Relaxed structures: Zn5CdTe6

In Zn5CdTe6, every Zn atom was replaced by Be or Mg. Each began in the structure of Zn5CdTe6, and the atoms and the lattice relaxed within its symmetry.

Zn5CdTe6 (P31m), relaxed in r2SCAN+D3(BJ)-ATM+SOC (our DFT code):
{"group": "P31m", "cell": {"a": 7.522, "c": 7.15}, "sites": [["Cd", "1a", 0, 0, 0.9927], ["Te", "1a", 0, 0, 0.5994], ["Te", "2b", "1/3", "2/3", 0.624], ["Te", "3c", 0, 0.6492, 0.1258], ["Zn", "2b", "1/3", "2/3", 0.9936], ["Zn", "3c", 0, 0.6614, 0.4952]]}

Zn5CdTe6 (P31m), relaxed in rMS-RPBEl (VASP):
{"group": "P31m", "cell": {"a": 7.593, "c": 7.208}, "sites": [["Cd", "1a", 0, 0, 0.9962], ["Te", "1a", 0, 0, 0.602], ["Te", "2b", "1/3", "2/3", 0.6233], ["Te", "3c", 0, 0.3509, 0.1256], ["Zn", "2b", "1/3", "2/3", 0.9922], ["Zn", "3c", 0, 0.3377, 0.4946]]}

Zn5CdTe6 (P31m), relaxed in LDA (CP2K):
{"group": "P31m", "cell": {"a": 7.443, "c": 7.074}, "sites": [["Cd", "1a", 0, 0, 0.9927], ["Te", "1a", 0, 0, 0.5993], ["Te", "2b", "1/3", "2/3", 0.6238], ["Te", "3c", 0, 0.3508, 0.1258], ["Zn", "2b", "1/3", "2/3", 0.9934], ["Zn", "3c", 0, 0.3385, 0.4954]]}

Be5CdTe6 (P31m), relaxed in PBEsol (our DFT code):
{"group": "P31m", "cell": {"a": 7.014, "c": 6.674}, "sites": [["Be", "2b", "1/3", "2/3", 0.9946], ["Be", "3c", 0, 0.6573, 0.4952], ["Cd", "1a", 0, 0, 0.9914], ["Te", "1a", 0, 0, 0.5778], ["Te", "2b", "1/3", "2/3", 0.6273], ["Te", "3c", 0, 0.6291, 0.1305]]}

Be5CdTe6 (P31m), relaxed in r2SCAN+D3(BJ)-ATM+SOC (our DFT code):
{"group": "P31m", "cell": {"a": 7.05, "c": 6.71}, "sites": [["Be", "2b", "1/3", "2/3", 0.9951], ["Be", "3c", 0, 0.6571, 0.4947], ["Cd", "1a", 0, 0, 0.9914], ["Te", "1a", 0, 0, 0.5781], ["Te", "2b", "1/3", "2/3", 0.6275], ["Te", "3c", 0, 0.6292, 0.1304]]}

Be5CdTe6 (P31m), relaxed in rMS-RPBEl (VASP):
{"group": "P31m", "cell": {"a": 7.118, "c": 6.766}, "sites": [["Be", "2b", "1/3", "2/3", 0.9952], ["Be", "3c", 0, 0.6573, 0.4949], ["Cd", "1a", 0, 0, 0.9917], ["Te", "1a", 0, 0, 0.579], ["Te", "2b", "1/3", "2/3", 0.6271], ["Te", "3c", 0, 0.6301, 0.13]]}

Mg5CdTe6 (P31m), relaxed in r2SCAN (our DFT code):
{"group": "P31m", "cell": {"a": 7.94, "c": 7.484}, "sites": [["Cd", "1a", 0, 0, 0.9941], ["Mg", "2b", "1/3", "2/3", 0.9947], ["Mg", "3c", 0, 0.6654, 0.4961], ["Te", "1a", 0, 0, 0.6136], ["Te", "2b", "1/3", "2/3", 0.6203], ["Te", "3c", 0, 0.6626, 0.1213]]}

Mg5CdTe6 (P31m), relaxed in PBEsol (our DFT code):
{"group": "P31m", "cell": {"a": 7.903, "c": 7.435}, "sites": [["Cd", "1a", 0, 0, 0.006], ["Mg", "2b", "1/3", "2/3", 0.0049], ["Mg", "3c", 0, 0.6659, 0.5037], ["Te", "1a", 0, 0, 0.3845], ["Te", "2b", "1/3", "2/3", 0.3802], ["Te", "3c", 0, 0.6645, 0.8794]]}
